Relaxed structures: InGaP2

Biaxial strain was applied to InGaP2 in the (001) plane. Positive strain is tensile. Indices refer to the conventional cell of the ordered crystal (P-4m2). The atoms and the rest of the lattice relaxed, so that the only stress is the imposed one.

InGaP2 (P-4m2), relaxed in rev-vdW-DF2 (VASP):
{"group": "P-4m2", "cell": {"a": 4.019, "c": 5.738}, "sites": [["Ga", "1a", 0, 0, 0], ["In", "1c", 0.5, 0.5, 0.5], ["P", "2g", 0, 0.5, 0.2288]]}

InGaP2 (P-4m2), -1.5% biaxial strain in the (001) plane, relaxed in PBEsol (Quantum ESPRESSO):
{"group": "P-4m2", "cell": {"a": 3.926, "c": 5.767}, "sites": [["Ga", "1a", 0, 0, 0], ["In", "1c", 0.5, 0.5, 0.5], ["P", "2g", 0, 0.5, 0.229]]}

InGaP2 (P-4m2), -1.5% biaxial strain in the (001) plane, relaxed in rev-vdW-DF2 (VASP):
{"group": "P-4m2", "cell": {"a": 3.959, "c": 5.821}, "sites": [["Ga", "1a", 0, 0, 0], ["In", "1c", 0.5, 0.5, 0.5], ["P", "2g", 0, 0.5, 0.2288]]}

InGaP2 (P-4m2), -1.5% biaxial strain in the (001) plane, relaxed in LAK (VASP):
{"group": "P-4m2", "cell": {"a": 3.987, "c": 5.866}, "sites": [["Ga", "1a", 0, 0, 0], ["In", "1c", 0.5, 0.5, 0.5], ["P", "2g", 0, 0.5, 0.2291]]}

InGaP2 (P-4m2), +1.5% biaxial strain in the (001) plane, relaxed in PBEsol (Quantum ESPRESSO):
{"group": "P-4m2", "cell": {"a": 4.046, "c": 5.599}, "sites": [["Ga", "1a", 0, 0, 0], ["In", "1c", 0.5, 0.5, 0.5], ["P", "2g", 0, 0.5, 0.229]]}

InGaP2 (P-4m2), +1.5% biaxial strain in the (001) plane, relaxed in rev-vdW-DF2 (VASP):
{"group": "P-4m2", "cell": {"a": 4.079, "c": 5.652}, "sites": [["Ga", "1a", 0, 0, 0], ["In", "1c", 0.5, 0.5, 0.5], ["P", "2g", 0, 0.5, 0.2289]]}

InGaP2 (P-4m2), +1.5% biaxial strain in the (001) plane, relaxed in LAK (VASP):
{"group": "P-4m2", "cell": {"a": 4.108, "c": 5.709}, "sites": [["Ga", "1a", 0, 0, 0], ["In", "1c", 0.5, 0.5, 0.5], ["P", "2g", 0, 0.5, 0.2294]]}

InGaP2 (P-4m2), +3% biaxial strain in the (001) plane, relaxed in PBEsol (Quantum ESPRESSO):
{"group": "P-4m2", "cell": {"a": 4.105, "c": 5.509}, "sites": [["Ga", "1a", 0, 0, 0], ["In", "1c", 0.5, 0.5, 0.5], ["P", "2g", 0, 0.5, 0.229]]}

InGaP2 (P-4m2), +3% biaxial strain in the (001) plane, relaxed in rev-vdW-DF2 (VASP):
{"group": "P-4m2", "cell": {"a": 4.14, "c": 5.565}, "sites": [["Ga", "1a", 0, 0, 0], ["In", "1c", 0.5, 0.5, 0.5], ["P", "2g", 0, 0.5, 0.2289]]}

InGaP2 (P-4m2), +3% biaxial strain in the (001) plane, relaxed in LAK (VASP):
{"group": "P-4m2", "cell": {"a": 4.169, "c": 5.616}, "sites": [["Ga", "1a", 0, 0, 0], ["In", "1c", 0.5, 0.5, 0.5], ["P", "2g", 0, 0.5, 0.2296]]}

InGaP2 (P-4m2), +3% biaxial strain in the (001) plane, other dimensions held, relaxed in PBEsol (Quantum ESPRESSO):
{"group": "P-4m2", "cell": {"a": 4.105, "c": 5.686}, "sites": [["Ga", "1a", 0, 0, 0], ["In", "1c", 0.5, 0.5, 0.5], ["P", "2g", 0, 0.5, 0.2297]]}

InGaP2 (P-4m2), +3% biaxial strain in the (001) plane, other dimensions held, relaxed in rev-vdW-DF2 (VASP):
{"group": "P-4m2", "cell": {"a": 4.14, "c": 5.738}, "sites": [["Ga", "1a", 0, 0, 0], ["In", "1c", 0.5, 0.5, 0.5], ["P", "2g", 0, 0.5, 0.2296]]}

InGaP2 (P-4m2), +3% biaxial strain in the (001) plane, other dimensions held, relaxed in LAK (VASP):
{"group": "P-4m2", "cell": {"a": 4.169, "c": 5.797}, "sites": [["Ga", "1a", 0, 0, 0], ["In", "1c", 0.5, 0.5, 0.5], ["P", "2g", 0, 0.5, 0.23]]}
